Relaxed structures: La6Ir2CoAu

In La6Ir2CoAu, one Ir atom in 6 (next to 1 Co and 6 La) was replaced by Mn or Pt. All runs used one cell of 30 atoms, in which the atoms and the lattice relaxed.

La6Ir2CoAu (R3), relaxed in r2SCAN:
{"group": "R3", "cell": {"a": 7.238, "c": 20.076}, "sites": [["Au", "3a", 0, 0, 0.0882], ["Co", "3a", 0, 0, 0.5847], ["Ir", "3a", 0, 0, 0.4175], ["Ir", "3a", 0, 0, 0.9266], ["La", "9b", 0.0059, 0.6447, 0.174], ["La", "9b", 0.0172, 0.3368, 0.3334]]}

La6Ir2CoAu (R3), relaxed in PBEsol:
{"group": "R3", "cell": {"a": 7.115, "c": 19.677}, "sites": [["Au", "3a", 0, 0, 0.9175], ["Co", "3a", 0, 0, 0.4201], ["Ir", "3a", 0, 0, 0.0696], ["Ir", "3a", 0, 0, 0.5779], ["La", "9b", 0.0022, 0.6515, 0.8255], ["La", "9b", 0.0045, 0.3618, 0.9997]]}

La6Ir2CoAu (R3), relaxed in r2SCAN+rVV10:
{"group": "R3", "cell": {"a": 7.168, "c": 19.893}, "sites": [["Au", "3a", 0, 0, 0.0828], ["Co", "3a", 0, 0, 0.5801], ["Ir", "3a", 0, 0, 0.422], ["Ir", "3a", 0, 0, 0.9304], ["La", "9b", 0.0181, 0.6827, 0.5078], ["La", "9b", 0.0282, 0.3376, 0.3336]]}

Mn substituting for Ir (next to 1 Co and 6 La) in La6Ir2CoAu (R3), 1 in 6, spin-polarized, relaxed in r2SCAN:
30
Lattice="-7.2361 0 0 -3.6181 6.2667 0 0 0 -20.1327" pbc="T T T"
Au 0 0 -18.466
Ir -7.236 4.178 -18.406
La -5.979 2.209 -16.675
La -9.57 4.073 -16.675
La -6.16 6.251 -16.675
Co -7.236 4.178 -15.167
Ir -3.618 2.089 -14.937
La -8.316 2.206 -13.508
La -4.988 4.228 -13.508
La -8.404 6.099 -13.508
Au -3.618 2.089 -11.815
Mn 0 0 -11.279
La -5.972 2.341 -9.782
La -9.459 4.001 -9.782
La -6.278 6.191 -9.782
Co 0 0 -8.728
Ir -7.236 4.178 -7.957
La -4.953 0.197 -6.684
La -1.312 1.879 -6.684
La -4.589 4.191 -6.684
Au -7.236 4.178 -5.035
Ir -3.618 2.089 -4.886
La -2.348 0.114 -3.198
La -5.963 1.976 -3.198
La -2.543 4.176 -3.198
Co -3.618 2.089 -1.699
Ir 0 0 -1.447
La -4.674 0.024 -0.018
La -1.302 2.207 -0.018
La -4.878 4.036 -0.018

Mn substituting for Ir (next to 1 Co and 6 La) in La6Ir2CoAu (R3), 1 in 6, spin-polarized, relaxed in PBEsol:
30
Lattice="-7.0986 0 0 -3.5493 6.1475 0 0 0 -19.6192" pbc="T T T"
La -4.537 0.027 -19.613
La -1.305 2.205 -19.613
La -4.806 3.915 -19.613
Au 0 0 -18
Ir -7.099 4.098 -17.854
La -2.476 0.028 -16.184
La -5.836 2.131 -16.184
La -2.335 3.989 -16.184
Co -7.099 4.098 -14.743
Ir -3.549 2.049 -14.419
La -8.047 2.095 -13.066
La -4.889 4.279 -13.066
La -8.36 5.921 -13.066
Au -3.549 2.049 -11.535
Mn 0 0 -11.096
La -5.948 2.185 -9.641
La -9.331 4.059 -9.641
La -6.016 6.052 -9.641
Co 0 0 -8.494
Ir -7.099 4.098 -7.846
La -4.879 0.194 -6.563
La -1.277 1.825 -6.563
La -4.491 4.129 -6.563
Au -7.099 4.098 -4.969
Ir -3.549 2.049 -4.787
La -2.296 0.073 -3.127
La -5.888 1.952 -3.127
La -2.464 4.123 -3.127
Co -3.549 2.049 -1.716
Ir 0 0 -1.365

Mn substituting for Ir (next to 1 Co and 6 La) in La6Ir2CoAu (R3), 1 in 6, spin-polarized, relaxed in r2SCAN+rVV10:
30
Lattice="-7.1705 0 0 -3.5852 6.2098 0 0 0 -19.9731" pbc="T T T"
Au 0 0 -18.373
Ir -7.17 4.14 -18.205
La -2.486 0.021 -16.533
La -5.91 2.142 -16.533
La -2.36 4.047 -16.533
Co -7.17 4.14 -15.095
Ir -3.585 2.07 -14.769
La -8.183 2.172 -13.393
La -4.96 4.247 -13.393
La -8.368 6 -13.393
Au -3.585 2.07 -11.771
Mn 0 0 -11.173
La -5.896 2.345 -9.717
La -9.362 3.934 -9.717
La -6.253 6.14 -9.717
Co 0 0 -8.666
Ir -7.17 4.14 -7.881
La -4.938 0.223 -6.633
La -1.31 1.822 -6.633
La -4.508 4.165 -6.633
Au -7.17 4.14 -5.025
Ir -3.585 2.07 -4.817
La -2.312 0.074 -3.173
La -5.951 1.965 -3.173
La -2.493 4.171 -3.173
Co -3.585 2.07 -1.729
Ir 0 0 -1.392
La -4.58 0.027 -0.014
La -1.318 2.23 -0.014
La -4.857 3.953 -0.014

Pt substituting for Ir (next to 1 Co and 6 La) in La6Ir2CoAu (R3), 1 in 6, relaxed in r2SCAN:
30
Lattice="-7.2482 0 0 -3.6241 6.2771 0 0 0 -20.199" pbc="T T T"
Ir -7.248 4.185 -18.545
Au 0 0 -18.438
La -6.01 2.275 -16.723
La -9.521 4.068 -16.723
La -6.213 6.212 -16.723
Ir -3.624 2.092 -15.052
Co -7.248 4.185 -15.072
La -8.421 2.168 -13.511
La -4.915 4.177 -13.511
La -8.408 6.209 -13.511
Pt 0 0 -11.812
Au -3.624 2.092 -11.583
La -6.236 2.064 -9.892
La -9.591 4.369 -9.892
La -5.917 6.121 -9.892
Co 0 0 -8.34
Ir -7.248 4.185 -8.191
La -4.904 0.088 -6.698
La -1.249 1.986 -6.698
La -4.72 4.203 -6.698
Ir -3.624 2.092 -5.021
Au -7.248 4.185 -4.933
La -2.36 0.177 -3.212
La -5.915 1.955 -3.212
La -2.598 4.145 -3.212
Co -3.624 2.092 -1.657
Ir 0 0 -1.496
La -4.727 0.027 -0.018
La -1.284 2.17 -0.018
La -4.861 4.08 -0.018

Pt substituting for Ir (next to 1 Co and 6 La) in La6Ir2CoAu (R3), 1 in 6, relaxed in PBEsol:
30
Lattice="-7.1041 0 0 -3.5521 6.1524 0 0 0 -19.7545" pbc="T T T"
Au 0 0 -18.165
Ir -7.104 4.102 -17.994
La -2.463 0.018 -16.328
La -5.857 2.124 -16.328
La -2.336 4.011 -16.328
Co -7.104 4.102 -14.893
Ir -3.552 2.051 -14.561
La -8.104 2.101 -13.21
La -4.871 4.236 -13.21
La -8.337 5.968 -13.21
Au -3.552 2.051 -11.572
Pt 0 0 -11.363
La -5.987 2.111 -9.668
La -9.387 4.129 -9.668
La -5.939 6.065 -9.668
Co 0 0 -8.322
Ir -7.104 4.102 -7.919
La -4.866 0.177 -6.561
La -1.272 1.849 -6.561
La -4.518 4.126 -6.561
Au -7.104 4.102 -4.979
Ir -3.552 2.051 -4.792
La -2.299 0.076 -3.132
La -5.889 1.953 -3.132
La -2.468 4.124 -3.132
Co -3.552 2.051 -1.72
Ir 0 0 -1.372
La -4.536 0.026 -0.003
La -1.307 2.211 -0.003
La -4.813 3.915 -0.003

Pt substituting for Ir (next to 1 Co and 6 La) in La6Ir2CoAu (R3), 1 in 6, relaxed in r2SCAN+rVV10:
30
Lattice="-7.154 0 0 -3.577 6.1956 0 0 0 -19.9735" pbc="T T T"
Au 0 0 -18.37
Ir -7.154 4.13 -18.19
La -2.481 0.019 -16.511
La -5.898 2.139 -16.511
La -2.353 4.038 -16.511
Co -7.154 4.13 -15.056
Ir -3.577 2.065 -14.725
La -8.16 2.112 -13.36
La -4.903 4.269 -13.36
La -8.4 6.011 -13.36
Au -3.577 2.065 -11.699
Pt 0 0 -11.48
La -6.028 2.13 -9.772
La -9.45 4.156 -9.772
La -5.984 6.106 -9.772
Co 0 0 -8.412
Ir -7.154 4.13 -8.004
La -4.9 0.185 -6.634
La -1.287 1.859 -6.634
La -4.544 4.151 -6.634
Au -7.154 4.13 -5.038
Ir -3.577 2.065 -4.838
La -2.313 0.076 -3.167
La -5.932 1.965 -3.167
La -2.486 4.155 -3.167
Co -3.577 2.065 -1.735
Ir 0 0 -1.388
La -4.565 0.024 -0.006
La -1.315 2.23 -0.006
La -4.851 3.941 -0.006
